Relaxed structures: Mg2Zn5S7

In Mg2Zn5S7, one Zn atom in 15 (site 5 of 5) was replaced by Li or Cd. All runs used one cell of 42 atoms, in which the atoms and the lattice relaxed.

Mg2Zn5S7 (R3m), relaxed in r2SCAN+D4:
{"group": "R3m", "cell": {"a": 3.844, "c": 66.335}, "sites": [["Mg", "3a", 0, 0, 0.2871], ["Mg", "3a", 0, 0, 0.5699], ["S", "3a", 0, 0, 0.0601], ["S", "3a", 0, 0, 0.153], ["S", "3a", 0, 0, 0.2503], ["S", "3a", 0, 0, 0.4398], ["S", "3a", 0, 0, 0.5331], ["S", "3a", 0, 0, 0.6803], ["S", "3a", 0, 0, 0.9672], ["Zn", "3a", 0, 0, 0.0022], ["Zn", "3a", 0, 0, 0.0952], ["Zn", "3a", 0, 0, 0.1881], ["Zn", "3a", 0, 0, 0.475], ["Zn", "3a", 0, 0, 0.7154]]}

Li substituting for Zn (site 5 of 5) in Mg2Zn5S7 (R3m), 1 in 15, relaxed in r2SCAN:
42
Lattice="-0.0002 6.6788 -0.0002 5.7837 3.3392 -0.0004 -1.9269 -1.1125 -22.2296" pbc="T T T"
S -0.007 2.232 -20.03
S 3.866 2.232 -20.03
S 1.929 5.556 -20.03
Mg 0.008 0.005 -19.141
Mg 1.929 3.333 -19.141
Mg 3.851 6.683 -19.141
S 0.002 0.001 -16.687
S 1.928 3.338 -16.687
S 3.855 6.679 -16.687
Mg 1.928 1.113 -15.779
Mg 0 4.453 -15.783
Mg 3.856 4.452 -15.783
S 1.929 1.114 -13.322
S 0 4.453 -13.325
S 3.857 4.452 -13.325
Zn 0.001 0.001 -12.551
Zn 1.928 3.341 -12.551
Zn 3.857 6.678 -12.551
S 0.002 0.001 -10.214
S 1.925 3.341 -10.214
S 3.855 6.676 -10.215
Zn 1.931 1.115 -9.449
Zn 3.855 4.448 -9.448
Zn -0.004 4.454 -9.448
S 1.94 1.12 -7.118
S 3.857 4.44 -7.118
S -0.011 4.46 -7.118
Zn 0.016 0.009 -6.323
Zn 1.914 3.348 -6.322
Zn 3.857 6.663 -6.322
S 0.052 0.03 -4.027
S 1.875 3.369 -4.027
S 3.855 6.618 -4.027
Zn -0.001 2.226 -3.26
Zn 1.927 5.565 -3.26
Li 3.855 2.226 -3.239
S 0.001 2.227 -0.912
S 3.856 2.226 -0.878
S 1.928 5.566 -0.912
Zn 1.953 3.326 -0.139
Zn 5.76 3.326 -0.139
Zn 3.856 6.707 -0.14

Li substituting for Zn (site 5 of 5) in Mg2Zn5S7 (R3m), 1 in 15, relaxed in PBEsol:
42
Lattice="-0.0001 6.639 -0.0001 5.7494 3.3194 -0.0001 -1.9161 -1.1062 -22.1468" pbc="T T T"
S -0.009 2.218 -19.983
S 3.842 2.218 -19.983
S 1.917 5.522 -19.983
Mg 0.008 0.004 -19.075
Mg 1.917 3.311 -19.075
Mg 3.826 6.643 -19.075
S 0.001 0.001 -16.627
S 1.916 3.318 -16.627
S 3.831 6.639 -16.627
Mg 1.917 1.106 -15.701
Mg 0 4.426 -15.706
Mg 3.833 4.426 -15.706
S 0 4.427 -13.25
S 3.833 4.426 -13.25
S 1.917 1.107 -13.247
Zn 0.001 0 -12.485
Zn 1.916 3.321 -12.485
Zn 3.834 6.638 -12.486
S 0.002 0.001 -10.162
S 1.914 3.321 -10.163
S 3.833 6.636 -10.163
Zn 1.92 1.109 -9.404
Zn -0.003 4.428 -9.403
Zn 3.833 4.422 -9.403
S 1.929 1.114 -7.087
S -0.012 4.433 -7.087
S 3.833 4.412 -7.087
Zn 0.016 0.009 -6.299
Zn 1.902 3.328 -6.299
Zn 3.833 6.622 -6.299
S 0.049 0.028 -4.016
S 1.867 3.348 -4.016
S 3.832 6.582 -4.016
Zn 0 2.213 -3.258
Zn 1.916 5.532 -3.258
Li 3.832 2.213 -3.241
S 0 2.213 -0.924
S 3.833 2.213 -0.898
S 1.917 5.533 -0.924
Zn 1.94 3.306 -0.16
Zn 5.726 3.306 -0.16
Zn 3.833 6.666 -0.16

Cd substituting for Zn (site 5 of 5) in Mg2Zn5S7 (R3m), 1 in 15, relaxed in r2SCAN:
42
Lattice="0 6.7134 0 5.814 3.3567 0 -1.938 -1.1189 -22.2633" pbc="T T T"
S -0.011 2.244 -20.024
S 3.887 2.244 -20.024
S 1.938 5.582 -20.024
Mg 0.008 0.004 -19.145
Mg 1.938 3.348 -19.145
Mg 3.869 6.718 -19.145
S 0.002 0.001 -16.695
S 1.938 3.354 -16.695
S 3.874 6.714 -16.695
Mg 1.938 1.119 -15.794
Mg 0 4.476 -15.801
Mg 3.876 4.475 -15.801
S 1.938 1.119 -13.34
S -0.001 4.476 -13.345
S 3.876 4.475 -13.345
Zn 0 0 -12.579
Zn 1.937 3.358 -12.579
Zn 3.877 6.712 -12.579
S 0.003 0.002 -10.242
S 1.934 3.359 -10.242
S 3.876 6.709 -10.242
Zn 1.943 1.122 -9.493
Zn -0.006 4.479 -9.492
Zn 3.876 4.469 -9.492
S 1.954 1.128 -7.153
S -0.016 4.485 -7.152
S 3.876 4.457 -7.152
Zn 0.022 0.012 -6.408
Zn 1.916 3.369 -6.408
Zn 3.876 6.689 -6.408
S 0.122 0.07 -4.078
S 1.816 3.427 -4.078
S 3.876 6.573 -4.078
Cd 3.876 2.238 -3.259
Zn 0 2.238 -3.242
Zn 1.938 5.595 -3.242
S 0 2.238 -0.892
S 1.938 5.595 -0.892
S 3.876 2.238 -0.745
Zn 0.019 0.011 -0.096
Zn 1.919 3.368 -0.096
Zn 3.876 6.692 -0.096

Cd substituting for Zn (site 5 of 5) in Mg2Zn5S7 (R3m), 1 in 15, relaxed in PBEsol:
42
Lattice="0 6.674 0 5.7799 3.337 0 -1.9266 -1.1123 -22.1763" pbc="T T T"
S -0.011 2.232 -19.973
S 3.865 2.232 -19.973
S 1.927 5.549 -19.973
Mg 0.009 0.005 -19.078
Mg 1.927 3.328 -19.078
Mg 3.846 6.679 -19.078
S 0.002 0.001 -16.632
S 1.926 3.334 -16.632
S 3.851 6.675 -16.632
Mg 1.927 1.112 -15.714
Mg 0 4.449 -15.722
Mg 3.853 4.449 -15.722
S 1.927 1.113 -13.264
S -0.001 4.45 -13.269
S 3.853 4.448 -13.269
Zn 0 0 -12.513
Zn 1.925 3.338 -12.513
Zn 3.854 6.672 -12.513
S 0.003 0.002 -10.189
S 1.923 3.339 -10.189
S 3.853 6.67 -10.189
Zn 1.932 1.115 -9.446
Zn 3.853 4.443 -9.446
Zn -0.006 4.452 -9.446
S 1.942 1.121 -7.12
S 3.853 4.431 -7.12
S -0.016 4.458 -7.12
Zn 0.02 0.011 -6.383
Zn 1.907 3.348 -6.383
Zn 3.853 6.651 -6.383
S 0.118 0.068 -4.067
S 1.809 3.405 -4.067
S 3.853 6.538 -4.067
Cd 3.853 2.225 -3.254
Zn 0 2.225 -3.237
Zn 1.927 5.562 -3.237
S 0 2.225 -0.903
S 1.927 5.562 -0.903
S 3.854 2.225 -0.76
Zn 0.019 0.011 -0.116
Zn 1.908 3.348 -0.116
Zn 3.854 6.652 -0.116

Cd substituting for Zn (site 5 of 5) in Mg2Zn5S7 (R3m), 1 in 15, relaxed in r2SCAN+D4:
42
Lattice="0 6.688 0 5.792 3.344 0 -1.9308 -1.1147 -22.1866" pbc="T T T"
S -0.011 2.236 -19.957
S 3.873 2.236 -19.957
S 1.931 5.56 -19.957
Mg 0.008 0.005 -19.079
Mg 1.931 3.335 -19.079
Mg 3.854 6.693 -19.079
S 0.002 0.001 -16.638
S 1.93 3.341 -16.638
S 3.859 6.689 -16.638
Mg 1.931 1.115 -15.737
Mg 0 4.459 -15.744
Mg 3.861 4.458 -15.744
S 1.931 1.115 -13.293
S -0.001 4.459 -13.298
S 3.861 4.458 -13.298
Zn 0 0 -12.534
Zn 1.93 3.346 -12.534
Zn 3.862 6.686 -12.534
S 0.003 0.002 -10.206
S 1.927 3.346 -10.206
S 3.862 6.684 -10.206
Zn 1.936 1.118 -9.459
Zn -0.006 4.462 -9.459
Zn 3.861 4.452 -9.458
S 1.947 1.124 -7.128
S 3.861 4.44 -7.127
S -0.016 4.468 -7.127
Zn 0.021 0.012 -6.387
Zn 1.91 3.356 -6.387
Zn 3.861 6.664 -6.387
S 0.122 0.071 -4.065
S 1.808 3.415 -4.065
S 3.861 6.547 -4.065
Cd 3.861 2.229 -3.25
Zn 0 2.229 -3.231
Zn 1.931 5.573 -3.231
S 0 2.229 -0.89
S 1.931 5.573 -0.89
S 3.861 2.229 -0.744
Zn 0.019 0.011 -0.098
Zn 1.912 3.355 -0.098
Zn 3.861 6.666 -0.098
